Relaxed structures: GeS2

Biaxial strain was applied to GeS2 in the (001) plane. Positive strain is tensile. The atoms and the rest of the lattice relaxed, so that the only stress is the imposed one.

GeS2 (P42/nmc), relaxed in LDA (SIESTA):
{"group": "P4_2/nmc", "origin": 2, "cell": {"a": 3.472, "c": 10.401}, "sites": [["Ge", "2a", 0.25, 0.75, 0.25], ["S", "4d", 0.25, 0.25, 0.1117]]}

GeS2 (P42/nmc), -1.5% biaxial strain in the (001) plane, relaxed in PBE+D3(BJ) (VASP):
{"group": "P4_2/nmc", "origin": 2, "cell": {"a": 3.431, "c": 10.962}, "sites": [["Ge", "2a", 0.25, 0.75, 0.25], ["S", "4d", 0.25, 0.25, 0.1191]]}

GeS2 (P42/nmc), -1.5% biaxial strain in the (001) plane, relaxed in LDA (SIESTA):
{"group": "P4_2/nmc", "origin": 2, "cell": {"a": 3.42, "c": 10.572}, "sites": [["Ge", "2a", 0.25, 0.75, 0.25], ["S", "4d", 0.25, 0.25, 0.1127]]}

GeS2 (P42/nmc), -3% biaxial strain in the (001) plane, relaxed in PBE+D3(BJ) (VASP):
{"group": "P4_2/nmc", "origin": 2, "cell": {"a": 3.379, "c": 11.104}, "sites": [["Ge", "2a", 0.25, 0.75, 0.25], ["S", "4d", 0.25, 0.25, 0.1195]]}

GeS2 (P42/nmc), -3% biaxial strain in the (001) plane, relaxed in LDA (SIESTA):
{"group": "P4_2/nmc", "origin": 2, "cell": {"a": 3.368, "c": 10.727}, "sites": [["Ge", "2a", 0.25, 0.75, 0.25], ["S", "4d", 0.25, 0.25, 0.1135]]}

GeS2 (P42/nmc), -4.5% biaxial strain in the (001) plane, relaxed in PBE+D3(BJ) (VASP):
{"group": "P4_2/nmc", "origin": 2, "cell": {"a": 3.326, "c": 11.224}, "sites": [["Ge", "2a", 0.25, 0.75, 0.25], ["S", "4d", 0.25, 0.25, 0.1197]]}

GeS2 (P42/nmc), -4.5% biaxial strain in the (001) plane, relaxed in LDA (SIESTA):
{"group": "P4_2/nmc", "origin": 2, "cell": {"a": 3.315, "c": 10.867}, "sites": [["Ge", "2a", 0.25, 0.75, 0.25], ["S", "4d", 0.25, 0.25, 0.114]]}

GeS2 (P42/nmc), -4.5% biaxial strain in the (001) plane, other dimensions held, relaxed in PBE+D3(BJ) (VASP):
{"group": "P4_2/nmc", "origin": 2, "cell": {"a": 3.326, "c": 10.809}, "sites": [["Ge", "2a", 0.25, 0.75, 0.25], ["S", "4d", 0.25, 0.25, 0.1151]]}

GeS2 (P42/nmc), -4.5% biaxial strain in the (001) plane, other dimensions held, relaxed in LDA (SIESTA):
{"group": "P4_2/nmc", "origin": 2, "cell": {"a": 3.315, "c": 10.401}, "sites": [["Ge", "2a", 0.25, 0.75, 0.25], ["S", "4d", 0.25, 0.25, 0.1084]]}
